Relaxed structures: Zn2SSe

Biaxial strain was applied to Zn2SSe in the (110) plane. Positive strain is tensile. Indices refer to the conventional cell of the ordered crystal (P-4m2). On the cubic axes of the simpler crystal in which S and Se aren't told apart, (110) is of the type {100}. The atoms and the rest of the lattice relaxed, so that the only stress is the imposed one.

Zn2SSe (P-4m2), relaxed in PBE+D3(BJ) (GPAW):
{"group": "P-4m2", "cell": {"a": 3.901, "c": 5.513}, "sites": [["S", "1b", 0.5, 0.5, 0], ["Se", "1d", 0, 0, 0.5], ["Zn", "2g", 0, 0.5, 0.2367]]}

Zn2SSe (P-4m2), -1.5% biaxial strain in the (110) plane, relaxed in PBE (VASP):
{"group": "C222", "cell": {"a": 5.508, "b": 5.687, "c": 5.504}, "sites": [["S", "2b", 0, 0.5, 0], ["Se", "2d", 0, 0, 0.5], ["Zn", "4k", 0.25, 0.25, 0.7634]]}

Zn2SSe (P-4m2), -1.5% biaxial strain in the (110) plane, relaxed in PBE+D3(BJ) (GPAW):
{"group": "C222", "cell": {"a": 5.434, "b": 5.616, "c": 5.431}, "sites": [["S", "2b", 0, 0.5, 0], ["Se", "2d", 0, 0, 0.5], ["Zn", "4k", 0.25, 0.25, 0.7635]]}

Zn2SSe (P-4m2), -0.75% biaxial strain in the (110) plane, relaxed in PBE (VASP):
{"group": "C222", "cell": {"a": 5.55, "b": 5.64, "c": 5.546}, "sites": [["S", "2b", 0, 0.5, 0], ["Se", "2d", 0, 0, 0.5], ["Zn", "4k", 0.25, 0.25, 0.7634]]}

Zn2SSe (P-4m2), -0.75% biaxial strain in the (110) plane, relaxed in PBE+D3(BJ) (GPAW):
{"group": "C222", "cell": {"a": 5.475, "b": 5.567, "c": 5.472}, "sites": [["S", "2b", 0, 0.5, 0], ["Se", "2d", 0, 0, 0.5], ["Zn", "4k", 0.25, 0.25, 0.7634]]}

Zn2SSe (P-4m2), +0.75% biaxial strain in the (110) plane, relaxed in PBE (VASP):
{"group": "C222", "cell": {"a": 5.544, "b": 5.634, "c": 5.63}, "sites": [["S", "2b", 0, 0.5, 0], ["Se", "2d", 0, 0, 0.5], ["Zn", "4k", 0.25, 0.25, 0.2369]]}

Zn2SSe (P-4m2), +0.75% biaxial strain in the (110) plane, relaxed in PBE+D3(BJ) (GPAW):
{"group": "C222", "cell": {"a": 5.465, "b": 5.558, "c": 5.555}, "sites": [["S", "2b", 0, 0.5, 0], ["Se", "2d", 0, 0, 0.5], ["Zn", "4k", 0.25, 0.25, 0.2369]]}

Zn2SSe (P-4m2), +1.5% biaxial strain in the (110) plane, relaxed in PBE (VASP):
{"group": "C222", "cell": {"a": 5.497, "b": 5.676, "c": 5.672}, "sites": [["S", "2b", 0, 0.5, 0], ["Se", "2d", 0, 0, 0.5], ["Zn", "4k", 0.25, 0.25, 0.2372]]}

Zn2SSe (P-4m2), +1.5% biaxial strain in the (110) plane, relaxed in PBE+D3(BJ) (GPAW):
{"group": "C222", "cell": {"a": 5.413, "b": 5.599, "c": 5.596}, "sites": [["S", "2b", 0, 0.5, 0], ["Se", "2d", 0, 0, 0.5], ["Zn", "4k", 0.25, 0.25, 0.237]]}

Zn2SSe (P-4m2), +1.5% biaxial strain in the (110) plane, other dimensions held, relaxed in PBE (VASP):
{"group": "C222", "cell": {"a": 5.592, "b": 5.676, "c": 5.672}, "sites": [["S", "2b", 0, 0.5, 0], ["Se", "2d", 0, 0, 0.5], ["Zn", "4k", 0.25, 0.25, 0.2372]]}

Zn2SSe (P-4m2), +1.5% biaxial strain in the (110) plane, other dimensions held, relaxed in PBE+D3(BJ) (GPAW):
{"group": "C222", "cell": {"a": 5.516, "b": 5.599, "c": 5.596}, "sites": [["S", "2b", 0, 0.5, 0], ["Se", "2d", 0, 0, 0.5], ["Zn", "4k", 0.25, 0.25, 0.2371]]}
